Relaxed structures: Zr2Ir3Ni3

In Zr2Ir3Ni3, one Ni atom in 12 (next to 6 Ir, 2 Ni and 4 Zr) was replaced by Co or Cu. All runs used one cell of 32 atoms, in which the atoms and the lattice relaxed.

Zr2Ir3Ni3 (Pmmm), relaxed in HSE06:
{"group": "Pmmm", "cell": {"a": 3.844, "b": 3.889, "c": 7.576}, "sites": [["Ir", "1d", 0.5, 0, 0.5], ["Ir", "1e", 0, 0.5, 0], ["Ir", "1g", 0, 0.5, 0.5], ["Ni", "1b", 0.5, 0, 0], ["Ni", "2t", 0.5, 0.5, 0.251], ["Zr", "2q", 0, 0, 0.2465]]}

Zr2Ir3Ni3 (Pmmm), relaxed in HISS:
{"group": "Pmmm", "cell": {"a": 3.829, "b": 3.88, "c": 7.552}, "sites": [["Ir", "1a", 0, 0, 0], ["Ir", "1c", 0, 0, 0.5], ["Ir", "1h", 0.5, 0.5, 0.5], ["Ni", "1f", 0.5, 0.5, 0], ["Ni", "2s", 0.5, 0, 0.2513], ["Zr", "2r", 0, 0.5, 0.2463]]}

Co substituting for Ni (next to 6 Ir, 2 Ni and 4 Zr) in Zr2Ir3Ni3 (Pmmm), 1 in 12, relaxed in r2SCAN:
{"group": "Fmm2", "cell": {"a": 7.765, "b": 15.476, "c": 15.215}, "sites": [["Co", "4a", 0, 0, 0.5002], ["Ir", "8b", 0.25, 0.25, 0.3748], ["Ir", "8c", 0, 0.1247, 0.8748], ["Ir", "8c", 0, 0.1248, 0.6247], ["Ir", "8c", 0, 0.1251, 0.1249], ["Ir", "8c", 0, 0.1254, 0.3754], ["Ir", "8d", 0.2495, 0, 0.3757], ["Ni", "4a", 0, 0, 0.0007], ["Ni", "4a", 0, 0, 0.249], ["Ni", "4a", 0, 0, 0.7496], ["Ni", "8b", 0.25, 0.25, 0.1251], ["Ni", "8c", 0, 0.2497, 0.0007], ["Ni", "8c", 0, 0.2498, 0.7495], ["Ni", "8d", 0.2498, 0, 0.1246], ["Zr", "16e", 0.2491, 0.1246, 0.5019], ["Zr", "16e", 0.2497, 0.1249, 0.2482]]}

Co substituting for Ni (next to 6 Ir, 2 Ni and 4 Zr) in Zr2Ir3Ni3 (Pmmm), 1 in 12, relaxed in PBEsol:
{"group": "Fmm2", "cell": {"a": 7.715, "b": 15.339, "c": 15.19}, "sites": [["Co", "4a", 0, 0, 0.5005], ["Ir", "8b", 0.25, 0.25, 0.3748], ["Ir", "8c", 0, 0.1248, 0.6247], ["Ir", "8c", 0, 0.1248, 0.8748], ["Ir", "8c", 0, 0.1251, 0.1249], ["Ir", "8c", 0, 0.1253, 0.3754], ["Ir", "8d", 0.2495, 0, 0.3755], ["Ni", "4a", 0, 0, 0.0007], ["Ni", "4a", 0, 0, 0.2488], ["Ni", "4a", 0, 0, 0.7496], ["Ni", "8b", 0.25, 0.25, 0.1251], ["Ni", "8c", 0, 0.2498, 0.0008], ["Ni", "8c", 0, 0.2498, 0.7494], ["Ni", "8d", 0.2498, 0, 0.1247], ["Zr", "16e", 0.249, 0.1245, 0.5022], ["Zr", "16e", 0.2497, 0.1249, 0.2479]]}

Co substituting for Ni (next to 6 Ir, 2 Ni and 4 Zr) in Zr2Ir3Ni3 (Pmmm), 1 in 12, relaxed in HSE06:
{"group": "Fmm2", "cell": {"a": 7.762, "b": 15.39, "c": 15.154}, "sites": [["Co", "4a", 0, 0, 0.4995], ["Ir", "8b", 0.25, 0.25, 0.3745], ["Ir", "8c", 0, 0.1244, 0.8749], ["Ir", "8c", 0, 0.1247, 0.6244], ["Ir", "8c", 0, 0.1251, 0.1248], ["Ir", "8c", 0, 0.1256, 0.3755], ["Ir", "8d", 0.2484, 0, 0.3759], ["Ni", "4a", 0, 0, 0.2499], ["Ni", "4a", 0, 0, 0.7508], ["Ni", "4a", 0, 0, 0.9997], ["Ni", "8b", 0.25, 0.25, 0.1253], ["Ni", "8c", 0, 0.2496, 0.7504], ["Ni", "8c", 0, 0.2496, 0.9999], ["Ni", "8d", 0.25, 0, 0.1243], ["Zr", "16e", 0.2494, 0.1249, 0.5017], ["Zr", "16e", 0.2496, 0.1247, 0.2483]]}

Co substituting for Ni (next to 6 Ir, 2 Ni and 4 Zr) in Zr2Ir3Ni3 (Pmmm), 1 in 12, relaxed in HISS:
{"group": "Fmm2", "cell": {"a": 7.741, "b": 15.338, "c": 15.108}, "sites": [["Co", "4a", 0, 0, 0.0003], ["Ir", "8b", 0.25, 0.25, 0.1257], ["Ir", "8c", 0, 0.1239, 0.6251], ["Ir", "8c", 0, 0.1245, 0.8755], ["Ir", "8c", 0, 0.1248, 0.3753], ["Ir", "8c", 0, 0.1254, 0.1246], ["Ir", "8d", 0.2478, 0, 0.1238], ["Ni", "4a", 0, 0, 0.2499], ["Ni", "4a", 0, 0, 0.5005], ["Ni", "4a", 0, 0, 0.7485], ["Ni", "8b", 0.25, 0.25, 0.3746], ["Ni", "8c", 0, 0.2495, 0.7497], ["Ni", "8c", 0, 0.2495, 0.5002], ["Ni", "8d", 0.2496, 0, 0.8759], ["Zr", "16e", 0.2495, 0.1245, 0.2517], ["Zr", "16e", 0.2495, 0.1249, 0.9983]]}

Cu substituting for Ni (next to 6 Ir, 2 Ni and 4 Zr) in Zr2Ir3Ni3 (Pmmm), 1 in 12, relaxed in r2SCAN:
{"group": "Fmm2", "cell": {"a": 7.796, "b": 15.515, "c": 15.172}, "sites": [["Cu", "4a", 0, 0, 0.9989], ["Ir", "8b", 0.25, 0.25, 0.1251], ["Ir", "8c", 0, 0.1249, 0.3748], ["Ir", "8c", 0, 0.1251, 0.6251], ["Ir", "8c", 0, 0.1252, 0.1255], ["Ir", "8c", 0, 0.1257, 0.8749], ["Ir", "8d", 0.2489, 0, 0.6251], ["Ni", "4a", 0, 0, 0.2491], ["Ni", "4a", 0, 0, 0.4995], ["Ni", "4a", 0, 0, 0.7513], ["Ni", "8b", 0.25, 0.25, 0.3749], ["Ni", "8c", 0, 0.2496, 0.9996], ["Ni", "8c", 0, 0.2499, 0.2506], ["Ni", "8d", 0.2479, 0, 0.3749], ["Zr", "16e", 0.248, 0.1261, 0.4982], ["Zr", "16e", 0.2498, 0.1249, 0.7519]]}

Cu substituting for Ni (next to 6 Ir, 2 Ni and 4 Zr) in Zr2Ir3Ni3 (Pmmm), 1 in 12, relaxed in PBEsol:
{"group": "Fmm2", "cell": {"a": 7.744, "b": 15.387, "c": 15.143}, "sites": [["Cu", "4a", 0, 0, 0.5011], ["Ir", "8b", 0.25, 0.25, 0.3749], ["Ir", "8c", 0, 0.1249, 0.1252], ["Ir", "8c", 0, 0.1251, 0.3745], ["Ir", "8c", 0, 0.1251, 0.8749], ["Ir", "8c", 0, 0.1256, 0.6251], ["Ir", "8d", 0.2489, 0, 0.8748], ["Ni", "4a", 0, 0, 0.0006], ["Ni", "4a", 0, 0, 0.2507], ["Ni", "4a", 0, 0, 0.7486], ["Ni", "8b", 0.25, 0.25, 0.1251], ["Ni", "8c", 0, 0.2496, 0.5005], ["Ni", "8c", 0, 0.2499, 0.2493], ["Ni", "8d", 0.2481, 0, 0.1251], ["Zr", "16e", 0.248, 0.1261, 0.0021], ["Zr", "16e", 0.2498, 0.1249, 0.7478]]}

Cu substituting for Ni (next to 6 Ir, 2 Ni and 4 Zr) in Zr2Ir3Ni3 (Pmmm), 1 in 12, relaxed in HSE06:
{"group": "Fmm2", "cell": {"a": 7.794, "b": 15.433, "c": 15.116}, "sites": [["Cu", "4a", 0, 0, 0.9993], ["Ir", "8b", 0.25, 0.25, 0.1251], ["Ir", "8c", 0, 0.1248, 0.6254], ["Ir", "8c", 0, 0.1248, 0.3746], ["Ir", "8c", 0, 0.1255, 0.126], ["Ir", "8c", 0, 0.1261, 0.8746], ["Ir", "8d", 0.2497, 0, 0.6245], ["Ni", "4a", 0, 0, 0.2484], ["Ni", "4a", 0, 0, 0.5005], ["Ni", "4a", 0, 0, 0.7504], ["Ni", "8b", 0.25, 0.25, 0.3747], ["Ni", "8c", 0, 0.2496, 0.0007], ["Ni", "8c", 0, 0.2499, 0.7499], ["Ni", "8d", 0.2475, 0, 0.3754], ["Zr", "16e", 0.2478, 0.1265, 0.4983], ["Zr", "16e", 0.2496, 0.1248, 0.7516]]}

Cu substituting for Ni (next to 6 Ir, 2 Ni and 4 Zr) in Zr2Ir3Ni3 (Pmmm), 1 in 12, relaxed in HISS:
{"group": "Fmm2", "cell": {"a": 7.779, "b": 15.38, "c": 15.06}, "sites": [["Cu", "4a", 0, 0, 0.5003], ["Ir", "8b", 0.25, 0.25, 0.375], ["Ir", "8c", 0, 0.1247, 0.8744], ["Ir", "8c", 0, 0.1249, 0.1255], ["Ir", "8c", 0, 0.1256, 0.374], ["Ir", "8c", 0, 0.126, 0.6255], ["Ir", "8d", 0.25, 0, 0.8758], ["Ni", "4a", 0, 0, 0.2516], ["Ni", "4a", 0, 0, 0.7497], ["Ni", "4a", 0, 0, 0.9993], ["Ni", "8b", 0.25, 0.25, 0.1254], ["Ni", "8c", 0, 0.2495, 0.4991], ["Ni", "8c", 0, 0.2498, 0.7501], ["Ni", "8d", 0.2475, 0, 0.1245], ["Zr", "16e", 0.2476, 0.1267, 0.0017], ["Zr", "16e", 0.2497, 0.1247, 0.7484]]}
